TiTa2NbO8 (Pmm2)

TiTa2NbO8 was derived from TiV2NbO8 (Pm; itself made from VO2 by substitution) by replacing V by Ta.

How was it computed?
Structure relaxed by PBEsol in the program VASP. Relaxed separately: the machine-learned potential MACE-MPA-0.

Computing times, on virtual CPUs of a shared Intel Xeon server
Method | k-points | One run
PBEsol (VASP) | 5×8×4 | 1.9 min on 4 CPUs
r2SCAN (VASP) | 5×8×4 | 7.3 min on 2 CPUs
MACE-MPA-0 | n/a | under 1 s on 1 CPU
One run is the wall time to compute the 12-atom cell from scratch, at fixed geometry with those k-points, plus any analysis of its bands, orbitals and charges, which differs between methods.

The cell's proportions changed by 24% as it relaxed. The density of states is a broadened average over interpolated bands, and can be 20% or more from the value at the Fermi level itself.

Where are the atoms?
data_TiTa2NbO8
_symmetry_space_group_name_H-M 'Pmm2'
_symmetry_Int_Tables_number 25
_cell_length_a 4.072
_cell_length_b 6.652
_cell_length_c 7.574
_cell_angle_alpha 90
_cell_angle_beta 90
_cell_angle_gamma 90
loop_
_atom_site_label
_atom_site_fract_x
_atom_site_fract_y
_atom_site_fract_z
O1 0.5 0 0.1353
O2 0 0.2488 0.2531
O3 0.5 0.2509 0.7494
O4 0 0 0.871
O5 0.5 0.5 0.3705
O6 0 0.5 0.6222
Ti1 0 0.5 0.3621
Ta1 0 0 0.1374
Ta2 0.5 0.5 0.6277
Nb1 0.5 0 0.8687

What does the calculation predict?
Property | PBEsol | MACE-MPA-0
Formation energy (eV/atom) | −2.664 | n/a
Volume per atom (Å³) | 17.10 | 18.13
Density of states within 0.4 eV of E_F (states/eV per atom) | 0.25 | n/a

It has no band gap in PBEsol, and the states at the Fermi level are mainly Ti d, Ta d and Nb d.

What is known of its stability?
At 0 K, MACE-MPA-0 finds it unstable, with imaginary vibration at the zone centre (down to 60i cm⁻¹).